Relaxed structures: HfVTiO6

Hydrostatic pressure was applied to HfVTiO6. The atoms and the lattice relaxed at each pressure.

HfVTiO6 (P3m1), at 5 GPa, spin-polarized, relaxed in LDA (VASP):
{"group": "P3m1", "cell": {"a": 3.4, "c": 8.156}, "sites": [["Hf", "1c", "2/3", "1/3", 0.6652], ["O", "1a", 0, 0, 0.2541], ["O", "1a", 0, 0, 0.7578], ["O", "1b", "1/3", "2/3", 0.0891], ["O", "1b", "1/3", "2/3", 0.5707], ["O", "1c", "2/3", "1/3", 0.3952], ["O", "1c", "2/3", "1/3", 0.9311], ["Ti", "1a", 0, 0, 0.0123], ["V", "1b", "1/3", "2/3", 0.3245]]}

HfVTiO6 (P3m1), at 10 GPa, spin-polarized, relaxed in LDA (VASP):
{"group": "P3m1", "cell": {"a": 3.384, "c": 8.105}, "sites": [["Hf", "1c", "2/3", "1/3", 0.6651], ["O", "1a", 0, 0, 0.2547], ["O", "1a", 0, 0, 0.7581], ["O", "1b", "1/3", "2/3", 0.0886], ["O", "1b", "1/3", "2/3", 0.5706], ["O", "1c", "2/3", "1/3", 0.3951], ["O", "1c", "2/3", "1/3", 0.9313], ["Ti", "1a", 0, 0, 0.012], ["V", "1b", "1/3", "2/3", 0.3245]]}

HfVTiO6 (P3m1), at 15 GPa, spin-polarized, relaxed in LDA (VASP):
{"group": "P3m1", "cell": {"a": 3.37, "c": 8.057}, "sites": [["Hf", "1c", "2/3", "1/3", 0.665], ["O", "1a", 0, 0, 0.2552], ["O", "1a", 0, 0, 0.7583], ["O", "1b", "1/3", "2/3", 0.0882], ["O", "1b", "1/3", "2/3", 0.5705], ["O", "1c", "2/3", "1/3", 0.395], ["O", "1c", "2/3", "1/3", 0.9314], ["Ti", "1a", 0, 0, 0.0119], ["V", "1b", "1/3", "2/3", 0.3244]]}
